Relaxed structures: NaRhO2

In NaRhO2, every Na atom was replaced by Li, K or Ag. Each began in the structure of NaRhO2, and the atoms and the lattice relaxed within its symmetry.

KRhO2 (R-3m), relaxed in PBEsol (Quantum ESPRESSO):
{"group": "R-3m", "cell": {"a": 3.193, "c": 16.774}, "sites": [["K", "3a", 0, 0, 0], ["O", "6c", 0, 0, 0.2226], ["Rh", "3b", 0, 0, 0.5]]}

KRhO2 (R-3m), relaxed in PBE (VASP):
{"group": "R-3m", "cell": {"a": 3.238, "c": 17.177}, "sites": [["K", "3a", 0, 0, 0], ["O", "6c", 0, 0, 0.2224], ["Rh", "3b", 0, 0, 0.5]]}

AgRhO2 (R-3m), unstable to distortion according to a learned potential, relaxed in PBEsol (Quantum ESPRESSO):
{"group": "R-3m", "cell": {"a": 2.989, "c": 18.557}, "sites": [["Ag", "3a", 0, 0, 0], ["O", "6c", 0, 0, 0.2236], ["Rh", "3b", 0, 0, 0.5]]}

AgRhO2 (R-3m), unstable to distortion according to a learned potential, relaxed in PBE (VASP):
{"group": "R-3m", "cell": {"a": 3.038, "c": 19.133}, "sites": [["Ag", "3a", 0, 0, 0], ["O", "6c", 0, 0, 0.2217], ["Rh", "3b", 0, 0, 0.5]]}

AgRhO2 (R-3m), held on the lattice of NaRhO2, relaxed in PBEsol (Quantum ESPRESSO):
{"group": "R-3m", "cell": {"a": 3.121, "c": 15.228}, "sites": [["Ag", "3a", 0, 0, 0], ["O", "6c", 0, 0, 0.2282], ["Rh", "3b", 0, 0, 0.5]]}

AgRhO2 (R-3m), held on the lattice of NaRhO2, relaxed in PBE (VASP):
{"group": "R-3m", "cell": {"a": 3.157, "c": 15.492}, "sites": [["Ag", "3a", 0, 0, 0], ["O", "6c", 0, 0, 0.228], ["Rh", "3b", 0, 0, 0.5]]}
